Relaxed structures: NiSe

Biaxial strain was applied to NiSe in the (001) plane. Positive strain is tensile. The atoms and the rest of the lattice relaxed, so that the only stress is the imposed one.

NiSe (Fm-3m), +0.5% biaxial strain in the (001) plane, relaxed in PBEsol (VASP):
{"group": "I4/mmm", "cell": {"a": 3.483, "c": 4.89}, "sites": [["Ni", "2a", 0, 0, 0], ["Se", "2b", 0, 0, 0.5]]}

NiSe (Fm-3m), +1% biaxial strain in the (001) plane, relaxed in PBEsol (VASP):
{"group": "I4/mmm", "cell": {"a": 3.501, "c": 4.878}, "sites": [["Ni", "2a", 0, 0, 0], ["Se", "2b", 0, 0, 0.5]]}

NiSe (Fm-3m), +1.5% biaxial strain in the (001) plane, relaxed in PBEsol (VASP):
{"group": "I4/mmm", "cell": {"a": 3.518, "c": 4.866}, "sites": [["Ni", "2a", 0, 0, 0], ["Se", "2b", 0, 0, 0.5]]}

NiSe (Fm-3m), +1.5% biaxial strain in the (001) plane, other dimensions held, relaxed in PBEsol (VASP):
{"group": "I4/mmm", "cell": {"a": 3.518, "c": 4.902}, "sites": [["Ni", "2a", 0, 0, 0], ["Se", "2b", 0, 0, 0.5]]}
